Relaxed structures: YGe

Shear strain was applied to YGe between [010] and [100]. The strain is the decrease of the right angle between them, in hundredths of a radian. Only the atoms relaxed in the strained cells.

YGe (Cmcm), relaxed in LDA (VASP):
{"group": "Cmcm", "cell": {"a": 4.211, "b": 10.543, "c": 3.887}, "sites": [["Ge", "4c", 0, 0.4151, 0.75], ["Y", "4c", 0, 0.1385, 0.75]]}

YGe (Cmcm), relaxed in MS0 (VASP):
{"group": "Cmcm", "cell": {"a": 4.287, "b": 10.724, "c": 3.921}, "sites": [["Ge", "4c", 0, 0.4171, 0.75], ["Y", "4c", 0, 0.1391, 0.75]]}

YGe (Cmcm), relaxed in r2SCAN+D3(BJ)+SOC (our DFT code):
{"group": "Cmcm", "cell": {"a": 4.261, "b": 10.676, "c": 3.935}, "sites": [["Ge", "4c", 0, 0.4156, 0.75], ["Y", "4c", 0, 0.1387, 0.75]]}

YGe (Cmcm), +1.2% shear strain between [010] and [100], relaxed in r2SCAN (our DFT code):
{"group": "P2_1/m", "cell": {"a": 4.28, "b": 3.958, "c": 5.754, "beta": 111.15}, "sites": [["Ge", "2e", 0.4153, 0.75, 0.8307], ["Y", "2e", 0.1379, 0.75, 0.2769]]}

YGe (Cmcm), +1.2% shear strain between [010] and [100], relaxed in PBEsol (our DFT code):
{"group": "P2_1/m", "cell": {"a": 4.243, "b": 3.909, "c": 5.694, "beta": 111.18}, "sites": [["Ge", "2e", 0.4161, 0.75, 0.8316], ["Y", "2e", 0.1378, 0.75, 0.2774]]}

YGe (Cmcm), +1.2% shear strain between [010] and [100], relaxed in LDA (VASP):
{"group": "P2_1/m", "cell": {"a": 4.211, "b": 3.887, "c": 5.653, "beta": 111.18}, "sites": [["Ge", "2e", 0.4154, 0.75, 0.8302], ["Y", "2e", 0.1375, 0.75, 0.2769]]}

YGe (Cmcm), +1.2% shear strain between [010] and [100], relaxed in MS0 (VASP):
{"group": "P2_1/m", "cell": {"a": 4.287, "b": 3.92, "c": 5.751, "beta": 111.2}, "sites": [["Ge", "2e", 0.4171, 0.75, 0.8342], ["Y", "2e", 0.1385, 0.75, 0.2783]]}

YGe (Cmcm), +1.2% shear strain between [010] and [100], relaxed in r2SCAN+D3(BJ)+SOC (our DFT code):
{"group": "P2_1/m", "cell": {"a": 4.261, "b": 3.935, "c": 5.724, "beta": 111.16}, "sites": [["Ge", "2e", 0.4156, 0.75, 0.8311], ["Y", "2e", 0.1381, 0.75, 0.2774]]}

YGe (Cmcm), +1.2% shear strain between [010] and [100], relaxed in HSE06 (our DFT code):
{"group": "P2_1/m", "cell": {"a": 4.284, "b": 3.95, "c": 5.741, "beta": 111.22}, "sites": [["Ge", "2e", 0.4151, 0.75, 0.8308], ["Y", "2e", 0.1378, 0.75, 0.2769]]}

YGe (Cmcm), +2.4% shear strain between [010] and [100], relaxed in r2SCAN (our DFT code):
{"group": "P2_1/m", "cell": {"a": 4.281, "b": 3.958, "c": 5.731, "beta": 110.55}, "sites": [["Ge", "2e", 0.4152, 0.75, 0.8307], ["Y", "2e", 0.1373, 0.75, 0.2769]]}

YGe (Cmcm), +2.4% shear strain between [010] and [100], relaxed in PBEsol (our DFT code):
{"group": "P2_1/m", "cell": {"a": 4.243, "b": 3.909, "c": 5.671, "beta": 110.59}, "sites": [["Ge", "2e", 0.4163, 0.75, 0.8316], ["Y", "2e", 0.1369, 0.75, 0.2774]]}

YGe (Cmcm), +2.4% shear strain between [010] and [100], relaxed in LDA (VASP):
{"group": "P2_1/m", "cell": {"a": 4.211, "b": 3.887, "c": 5.63, "beta": 110.58}, "sites": [["Ge", "2e", 0.4157, 0.75, 0.8301], ["Y", "2e", 0.1366, 0.75, 0.2769]]}

YGe (Cmcm), +2.4% shear strain between [010] and [100], relaxed in MS0 (VASP):
{"group": "P2_1/m", "cell": {"a": 4.288, "b": 3.92, "c": 5.727, "beta": 110.6}, "sites": [["Ge", "2e", 0.4169, 0.75, 0.8341], ["Y", "2e", 0.1379, 0.75, 0.2782]]}

YGe (Cmcm), +2.4% shear strain between [010] and [100], relaxed in r2SCAN+D3(BJ)+SOC (our DFT code):
{"group": "P2_1/m", "cell": {"a": 4.261, "b": 3.935, "c": 5.7, "beta": 110.57}, "sites": [["Ge", "2e", 0.4156, 0.75, 0.8311], ["Y", "2e", 0.1374, 0.75, 0.2774]]}

YGe (Cmcm), +2.4% shear strain between [010] and [100], relaxed in HSE06 (our DFT code):
{"group": "P2_1/m", "cell": {"a": 4.284, "b": 3.95, "c": 5.717, "beta": 110.62}, "sites": [["Ge", "2e", 0.4147, 0.75, 0.8308], ["Y", "2e", 0.1372, 0.75, 0.2769]]}

YGe (Cmcm), +3.6% shear strain between [010] and [100], relaxed in r2SCAN (our DFT code):
{"group": "P2_1/m", "cell": {"a": 4.281, "b": 3.958, "c": 5.707, "beta": 109.95}, "sites": [["Ge", "2e", 0.4151, 0.75, 0.8306], ["Y", "2e", 0.1367, 0.75, 0.2769]]}

YGe (Cmcm), +3.6% shear strain between [010] and [100], relaxed in PBEsol (our DFT code):
{"group": "P2_1/m", "cell": {"a": 4.244, "b": 3.909, "c": 5.647, "beta": 109.99}, "sites": [["Ge", "2e", 0.4165, 0.75, 0.8315], ["Y", "2e", 0.136, 0.75, 0.2774]]}

YGe (Cmcm), +3.6% shear strain between [010] and [100], relaxed in LDA (VASP):
{"group": "P2_1/m", "cell": {"a": 4.212, "b": 3.887, "c": 5.607, "beta": 109.98}, "sites": [["Ge", "2e", 0.4161, 0.75, 0.83], ["Y", "2e", 0.1356, 0.75, 0.2769]]}

YGe (Cmcm), +3.6% shear strain between [010] and [100], relaxed in MS0 (VASP):
{"group": "P2_1/m", "cell": {"a": 4.288, "b": 3.92, "c": 5.703, "beta": 110.0}, "sites": [["Ge", "2e", 0.4166, 0.75, 0.8339], ["Y", "2e", 0.1373, 0.75, 0.2782]]}

YGe (Cmcm), +3.6% shear strain between [010] and [100], relaxed in r2SCAN+D3(BJ)+SOC (our DFT code):
{"group": "P2_1/m", "cell": {"a": 4.262, "b": 3.935, "c": 5.677, "beta": 109.97}, "sites": [["Ge", "2e", 0.4155, 0.75, 0.831], ["Y", "2e", 0.1367, 0.75, 0.2774]]}

YGe (Cmcm), +3.6% shear strain between [010] and [100], relaxed in HSE06 (our DFT code):
{"group": "P2_1/m", "cell": {"a": 4.285, "b": 3.95, "c": 5.694, "beta": 110.02}, "sites": [["Ge", "2e", 0.4145, 0.75, 0.8308], ["Y", "2e", 0.1366, 0.75, 0.277]]}
